BaBiSe2F (P4/nmm)

The starting structure is a calculated one, made by putting other elements into a structure from the Materials Project or the Crystallography Open Database and relaxing it with the learned potential PET-OMat.

HSE06: hybrid DFT (VASP), gave the structure
r2SCAN: meta-GGA DFT (VASP), relaxed for itself
SevenNet-0: machine-learned potential, relaxed for itself

Computing times, on virtual CPUs of a shared Intel Xeon server
Method | k-points | One run
HSE06 (VASP) | 4×4×1 | not given
r2SCAN (VASP) | 6×6×2 | not given
GLLB-SC (GPAW) | 6×6×2 | 4.1 min on 2 CPUs
G0W0@r2SCAN (VASP) | 4×4×1 | not given
evGW0@r2SCAN (VASP) | 2×2×1 | not given
SevenNet-0 | n/a | under 1 s on 1 CPU
One run is the wall time to compute the 10-atom cell from scratch, at fixed geometry with those k-points, plus any analysis of its bands, orbitals and charges, which differs between methods. Semilocal runs correct the energies, forces and stresses of HSE06 (VASP) for a coarse k-mesh, and a single run's time leaves them out.

A machine-learned potential finds that this structure, once disturbed, distorts and gains at least 7 meV per atom. Spin-orbit coupling is left out of the properties listed below, though the crystal holds Bi. The HSE06 k-mesh is coarse, which can put its gap about 0.05 eV off.

{"space_group": "P4/nmm (No. 129, origin choice 1)", "abc_angstrom": [4.258, 4.258, 14.991], "angles": [90, 90, 90], "sites": [["F", "2a", 0, 0, 0], ["Se", "2c", 0.5, 0, 0.3965], ["Se", "2c", 0, 0.5, 0.1999], ["Ba", "2c", 0.5, 0, 0.1047], ["Bi", "2c", 0, 0.5, 0.3737]]}

Band gap (eV): HSE06 gives 1.10, r2SCAN gives 0.91
Formation energy (eV/atom): HSE06 gives −1.862, r2SCAN gives −1.953, SevenNet-0 gives −1.776
Volume per atom (Å³): HSE06 gives 27.17, r2SCAN gives 27.28, SevenNet-0 gives 27.86
Harmonic-mean electron mass (m_e): HSE06 gives 0.154, r2SCAN gives 0.161

The self-consistent evGW0@r2SCAN in the program VASP gives a band gap of 0.76 eV. PBEsol in the program GPAW disagrees on the band gap, giving 0.56 eV. GLLB-SC in the program GPAW disagrees on the band gap, giving 1.44 eV. TASK in the program GPAW has no result, as it didn't converge within the allowed steps.

At 0 K, PBEsol in the program GPAW finds it unstable, with imaginary vibration at the zone centre (down to 60i cm⁻¹).